Relaxed structures: YS

The outermost plane of Y on both faces of a (001) film of YS was replaced by Mn, Gd or Lu. The film has 8 atoms in its cell. They relaxed, at the in-plane lattice that an earlier step gave it.

A (001) film of YS, about 11 Å thick, with Mn for the outermost Y, spin-polarized, relaxed in PBEsol:
8
Lattice="3.858 0 0 0 3.858 0 0 0 21.5861" pbc="T T F"
S 0 0 6.682
Mn 1.929 1.929 7.068
Y 0 0 9.293
S 1.929 1.929 9.471
S 0 0 12.115
Y 1.929 1.929 12.293
Mn 0 0 14.518
S 1.929 1.929 14.904

A (001) film of YS, about 11 Å thick, with Lu for the outermost Y, relaxed in PBEsol:
8
Lattice="3.858 0 0 0 3.858 0 0 0 21.5861" pbc="T T F"
S 0 0 6.57
Lu 1.929 1.929 6.925
Y 0 0 9.383
S 1.929 1.929 9.469
S 0 0 12.117
Y 1.929 1.929 12.203
Lu 0 0 14.661
S 1.929 1.929 15.016
